Relaxed structures: NbAs

A uniaxial stress strained NbAs along [100]. Positive strain is tensile. The atoms and the rest of the lattice relaxed, so that the only stress is the imposed one.

NbAs (I41md), -1.5% uniaxial strain along [100], relaxed in PBEsol (VASP):
{"group": "Imm2", "cell": {"a": 3.39, "b": 3.457, "c": 11.666}, "sites": [["As", "2a", 0, 0, 0.9174], ["As", "2b", 0, 0.5, 0.1679], ["Nb", "2a", 0, 0, 0.4993], ["Nb", "2b", 0, 0.5, 0.7501]]}

NbAs (I41md), -1.5% uniaxial strain along [100], relaxed in PBE (CP2K):
{"group": "Imm2", "cell": {"a": 3.433, "b": 3.505, "c": 11.881}, "sites": [["As", "2a", 0, 0, 0.1678], ["As", "2b", 0, 0.5, 0.9172], ["Nb", "2a", 0, 0, 0.7503], ["Nb", "2b", 0, 0.5, 0.4995]]}

NbAs (I41md), +1.5% uniaxial strain along [100], relaxed in PBEsol (VASP):
{"group": "Imm2", "cell": {"a": 3.421, "b": 3.494, "c": 11.529}, "sites": [["As", "2a", 0, 0, 0.0814], ["As", "2b", 0, 0.5, 0.3321], ["Nb", "2a", 0, 0, 0.5005], ["Nb", "2b", 0, 0.5, 0.7513]]}

NbAs (I41md), +1.5% uniaxial strain along [100], relaxed in PBE (CP2K):
{"group": "Imm2", "cell": {"a": 3.466, "b": 3.538, "c": 11.757}, "sites": [["As", "2a", 0, 0, 0.0817], ["As", "2b", 0, 0.5, 0.3323], ["Nb", "2a", 0, 0, 0.5002], ["Nb", "2b", 0, 0.5, 0.7511]]}

NbAs (I41md), +3% uniaxial strain along [100], relaxed in PBEsol (VASP):
{"group": "Imm2", "cell": {"a": 3.398, "b": 3.545, "c": 11.486}, "sites": [["As", "2a", 0, 0, 0.0809], ["As", "2b", 0, 0.5, 0.3322], ["Nb", "2a", 0, 0, 0.5003], ["Nb", "2b", 0, 0.5, 0.7519]]}

NbAs (I41md), +3% uniaxial strain along [100], relaxed in PBE (GPAW):
{"group": "Imm2", "cell": {"a": 3.429, "b": 3.573, "c": 11.648}, "sites": [["As", "2a", 0, 0, 0.3324], ["As", "2b", 0, 0.5, 0.0812], ["Nb", "2a", 0, 0, 0.7517], ["Nb", "2b", 0, 0.5, 0.5]]}

NbAs (I41md), +3% uniaxial strain along [100], relaxed in r2SCAN (GPAW):
{"group": "Imm2", "cell": {"a": 3.415, "b": 3.558, "c": 11.677}, "sites": [["As", "2a", 0, 0, 0.3326], ["As", "2b", 0, 0.5, 0.0815], ["Nb", "2a", 0, 0, 0.7514], ["Nb", "2b", 0, 0.5, 0.4997]]}

NbAs (I41md), +3% uniaxial strain along [100], other dimensions held, relaxed in PBEsol (VASP):
{"group": "Imm2", "cell": {"a": 3.442, "b": 3.545, "c": 11.578}, "sites": [["As", "2a", 0, 0, 0.3321], ["As", "2b", 0, 0.5, 0.0812], ["Nb", "2a", 0, 0, 0.7515], ["Nb", "2b", 0, 0.5, 0.5004]]}

NbAs (I41md), +3% uniaxial strain along [100], other dimensions held, relaxed in PBE (CP2K):
{"group": "Imm2", "cell": {"a": 3.485, "b": 3.59, "c": 11.819}, "sites": [["As", "2a", 0, 0, 0.0816], ["As", "2b", 0, 0.5, 0.3324], ["Nb", "2a", 0, 0, 0.5], ["Nb", "2b", 0, 0.5, 0.7513]]}
